Relaxed structures: Ag2Cr2TiSe6

Films of Ag2Cr2TiSe6 were cut with (10-10) or (10-11) faces. Each has the bulk's composition, and bare surfaces. Indices refer to the conventional cell of the ordered crystal (P-31m). The in-plane lattice was held at the bulk's, and all atoms relaxed.

The (10-10) surface of Ag2Cr2TiSe6 (P-31m), 10.8 Å film, spin-polarized, relaxed in PBEsol:
22
Lattice="6.2566 0 0 0 6.4966 0 0 0 22.0347" pbc="T T F"
Se 6.014 1.878 6.264
Se 3.371 4.619 6.264
Ag 1.564 0 6.857
Cr 1.564 3.248 7.004
Ti 4.692 3.248 7.873
Se 2.719 1.771 8.462
Se 0.409 4.725 8.462
Se 5.724 1.896 9.99
Se 3.661 4.601 9.99
Cr 1.564 3.248 10.229
Ag 1.564 0 10.467
Ag 4.692 0 11.568
Cr 4.692 3.248 11.805
Se 2.595 1.896 12.045
Se 0.533 4.601 12.045
Se 5.847 1.771 13.573
Se 3.537 4.725 13.573
Ti 1.564 3.248 14.162
Cr 4.692 3.248 15.031
Ag 4.692 0 15.177
Se 2.886 1.878 15.771
Se 0.242 4.619 15.771

The (10-11) surface of Ag2Cr2TiSe6 (P-31m), 8.3 Å film, spin-polarized, relaxed in PBEsol:
22
Lattice="9.0194 -0.0001 0 -2.17 5.8682 0 0 0 20.8657" pbc="T T F"
Se 3.141 5.549 5.913
Se 5.088 2.978 7.204
Cr 6.51 1.078 7.327
Se -0.542 2.539 7.454
Ag 3.683 0.757 7.678
Ag 2.815 4.116 7.97
Ti 6.826 3.961 8.643
Se 1.55 0.059 8.832
Se 5.017 5.716 9.3
Cr -0.169 1.611 9.748
Se 1.55 3.442 10.02
Se 7.13 3.103 10.846
Cr -0.171 4.934 11.118
Se 3.662 0.829 11.566
Se 0.28 0.618 12.034
Ti 1.854 2.584 12.223
Ag 5.865 2.429 12.896
Ag 4.996 5.788 13.188
Se 0.202 4.006 13.412
Cr 2.17 5.466 13.539
Se 3.591 3.567 13.662
Se 5.539 0.996 14.953
